Relaxed structures: WC

The amount of Si in WC was varied, by putting it in place of one C atom in cells of 36, 16 and 8 atoms. In each cell the atoms and the lattice relaxed.

WC (P-6m2), relaxed in optB88-vdW (VASP):
{"group": "P-6m2", "cell": {"a": 2.926, "c": 2.853}, "sites": [["C", "1b", 0, 0, 0.5], ["W", "1e", "2/3", "1/3", 0]]}

WC (P-6m2), relaxed in r2SCAN+rVV10 (VASP):
{"group": "P-6m2", "cell": {"a": 2.905, "c": 2.833}, "sites": [["C", "1b", 0, 0, 0.5], ["W", "1e", "2/3", "1/3", 0]]}

WC (P-6m2), relaxed in HSE12 (our DFT code):
{"group": "P-6m2", "cell": {"a": 2.895, "c": 2.823}, "sites": [["C", "1b", 0, 0, 0.5], ["W", "1e", "2/3", "1/3", 0]]}

Si substituting for C in WC (P-6m2), 5.56% Si, relaxed in r2SCAN (our DFT code):
{"group": "R3m", "cell": {"a": 8.809, "c": 17.179}, "sites": [["C", "3a", 0, 0, 0.1394], ["C", "3a", 0, 0, 0.3058], ["C", "3a", 0, 0, 0.4733], ["C", "3a", 0, 0, 0.6387], ["C", "3a", 0, 0, 0.8041], ["C", "18c", 0.0004, 0.3316, 0.3056], ["C", "18c", 0.0012, 0.3319, 0.4722], ["Si", "3a", 0, 0, 0.9722], ["W", "9b", 0.0988, 0.5494, 0.7257], ["W", "9b", 0.0994, 0.5497, 0.5519], ["W", "9b", 0.1107, 0.5554, 0.2224], ["W", "9b", 0.1109, 0.2217, 0.3888], ["W", "9b", 0.111, 0.222, 0.2229], ["W", "9b", 0.111, 0.2221, 0.7214]]}

Si substituting for C in WC (P-6m2), 5.56% Si, relaxed in PBEsol (our DFT code):
{"group": "R3m", "cell": {"a": 8.766, "c": 17.13}, "sites": [["C", "3a", 0, 0, 0.1392], ["C", "3a", 0, 0, 0.3058], ["C", "3a", 0, 0, 0.4732], ["C", "3a", 0, 0, 0.6388], ["C", "3a", 0, 0, 0.8043], ["C", "18c", 0.0002, 0.3317, 0.3056], ["C", "18c", 0.0013, 0.3317, 0.4722], ["Si", "3a", 0, 0, 0.9722], ["W", "9b", 0.0986, 0.5493, 0.7258], ["W", "9b", 0.0993, 0.5496, 0.5518], ["W", "9b", 0.1107, 0.5554, 0.2225], ["W", "9b", 0.1108, 0.2217, 0.3888], ["W", "9b", 0.111, 0.222, 0.2229], ["W", "9b", 0.1111, 0.2222, 0.7214]]}

Si substituting for C in WC (P-6m2), 5.56% Si, relaxed in HSE06 (our DFT code):
{"group": "R3m", "cell": {"a": 8.768, "c": 17.123}, "sites": [["C", "3a", 0, 0, 0.1393], ["C", "3a", 0, 0, 0.3058], ["C", "3a", 0, 0, 0.4732], ["C", "3a", 0, 0, 0.6387], ["C", "3a", 0, 0, 0.8042], ["C", "18c", 0.0001, 0.3315, 0.3056], ["C", "18c", 0.0011, 0.3318, 0.4722], ["Si", "3a", 0, 0, 0.9722], ["W", "9b", 0.0989, 0.5495, 0.7257], ["W", "9b", 0.0995, 0.5498, 0.5519], ["W", "9b", 0.1106, 0.5553, 0.2224], ["W", "9b", 0.1109, 0.2218, 0.3888], ["W", "9b", 0.111, 0.222, 0.2229], ["W", "9b", 0.1111, 0.2222, 0.7215]]}

Si substituting for C in WC (P-6m2), 5.56% Si, relaxed in HSE12 (our DFT code):
{"group": "R3m", "cell": {"a": 8.757, "c": 17.099}, "sites": [["C", "3a", 0, 0, 0.1393], ["C", "3a", 0, 0, 0.3058], ["C", "3a", 0, 0, 0.4732], ["C", "3a", 0, 0, 0.6387], ["C", "3a", 0, 0, 0.8042], ["C", "18c", 0.0001, 0.3314, 0.3056], ["C", "18c", 0.0011, 0.3318, 0.4722], ["Si", "3a", 0, 0, 0.9722], ["W", "9b", 0.099, 0.5495, 0.7257], ["W", "9b", 0.0996, 0.5498, 0.5519], ["W", "9b", 0.1106, 0.5553, 0.2224], ["W", "9b", 0.1109, 0.2218, 0.3888], ["W", "9b", 0.111, 0.222, 0.2229], ["W", "9b", 0.1111, 0.2222, 0.7215]]}

Si substituting for C in WC (P-6m2), 12.5% Si, relaxed in r2SCAN (our DFT code):
{"group": "P-6m2", "cell": {"a": 5.93, "c": 5.795}, "sites": [["C", "1f", "2/3", "1/3", 0.5], ["C", "3j", 0.1648, 0.3297, 0], ["C", "3k", 0.1699, 0.3397, 0.5], ["Si", "1e", "2/3", "1/3", 0], ["W", "2h", "1/3", "2/3", 0.2484], ["W", "6n", 0.3197, 0.1598, 0.2589]]}

Si substituting for C in WC (P-6m2), 12.5% Si, relaxed in PBEsol (our DFT code):
{"group": "P-6m2", "cell": {"a": 5.9, "c": 5.781}, "sites": [["C", "1f", "2/3", "1/3", 0.5], ["C", "3j", 0.1648, 0.3296, 0], ["C", "3k", 0.1701, 0.3402, 0.5], ["Si", "1e", "2/3", "1/3", 0], ["W", "2h", "1/3", "2/3", 0.2482], ["W", "6n", 0.3194, 0.1597, 0.2593]]}

Si substituting for C in WC (P-6m2), 12.5% Si, relaxed in HSE06 (our DFT code):
{"group": "P-6m2", "cell": {"a": 5.901, "c": 5.779}, "sites": [["C", "1f", "2/3", "1/3", 0.5], ["C", "3j", 0.1648, 0.3296, 0], ["C", "3k", 0.1698, 0.3396, 0.5], ["Si", "1e", "2/3", "1/3", 0], ["W", "2h", "1/3", "2/3", 0.2483], ["W", "6n", 0.3198, 0.1599, 0.259]]}

Si substituting for C in WC (P-6m2), 12.5% Si, relaxed in HSE12 (our DFT code):
{"group": "P-6m2", "cell": {"a": 5.893, "c": 5.772}, "sites": [["C", "1f", "2/3", "1/3", 0.5], ["C", "3j", 0.1648, 0.3296, 0], ["C", "3k", 0.1697, 0.3394, 0.5], ["Si", "1e", "2/3", "1/3", 0], ["W", "2h", "1/3", "2/3", 0.2484], ["W", "6n", 0.3199, 0.16, 0.2589]]}

Si substituting for C in WC (P-6m2), 25% Si, relaxed in r2SCAN (our DFT code):
8
Lattice="-2.9937 0 -2.9584 2.9937 0 -2.9584 0 -5.2706 2.9584" pbc="T T T"
W -1.497 -2.541 -2.958
W 1.497 -2.541 -2.958
W 0 -0.082 -2.886
Si 0 -3.595 -1.479
C -1.535 -0.877 -1.479
C 1.535 -0.877 -1.479
W 0 -0.082 -0.072
C 0 -3.46 1.479

Si substituting for C in WC (P-6m2), 25% Si, relaxed in PBEsol (our DFT code):
8
Lattice="-2.9728 0 -2.9564 2.9728 0 -2.9564 0 -5.241 2.9564" pbc="T T T"
W -1.486 -2.524 -2.956
W 1.486 -2.524 -2.956
W 0 -0.081 -2.877
Si 0 -3.58 -1.478
C -1.527 -0.871 -1.478
C 1.527 -0.871 -1.478
W 0 -0.081 -0.079
C 0 -3.442 1.478

Si substituting for C in WC (P-6m2), 25% Si, relaxed in optB88-vdW (VASP):
8
Lattice="-3.0064 0 -2.979 3.0064 0 -2.979 0 -5.296 2.979" pbc="T T T"
W -1.503 -2.55 -2.979
W 1.503 -2.55 -2.979
W 0 -0.085 -2.902
Si 0 -3.617 -1.49
C -1.544 -0.881 -1.49
C 1.544 -0.881 -1.49
W 0 -0.085 -0.077
C 0 -3.475 1.49

Si substituting for C in WC (P-6m2), 25% Si, relaxed in r2SCAN+rVV10 (VASP):
8
Lattice="-2.9836 0 -2.9579 2.9836 0 -2.9579 0 -5.2546 2.9579" pbc="T T T"
W -1.492 -2.533 -2.958
W 1.492 -2.533 -2.958
W 0 -0.081 -2.883
Si 0 -3.587 -1.479
C -1.532 -0.874 -1.479
C 1.532 -0.874 -1.479
W 0 -0.081 -0.075
C 0 -3.451 1.479

Si substituting for C in WC (P-6m2), 25% Si, relaxed in HSE06 (our DFT code):
8
Lattice="-2.9781 0 -2.9486 2.9781 0 -2.9486 0 -5.2492 2.9486" pbc="T T T"
W -1.489 -2.531 -2.949
W 1.489 -2.531 -2.949
W 0 -0.08 -2.876
Si 0 -3.581 -1.474
C -1.529 -0.875 -1.474
C 1.529 -0.875 -1.474
W 0 -0.08 -0.073
C 0 -3.446 1.474

Si substituting for C in WC (P-6m2), 25% Si, relaxed in HSE12 (our DFT code):
8
Lattice="-2.9753 0 -2.9441 2.9753 0 -2.9441 0 -5.2411 2.9441" pbc="T T T"
W -1.488 -2.528 -2.944
W 1.488 -2.528 -2.944
W 0 -0.079 -2.873
Si 0 -3.574 -1.472
C -1.526 -0.874 -1.472
C 1.526 -0.874 -1.472
W 0 -0.079 -0.071
C 0 -3.441 1.472
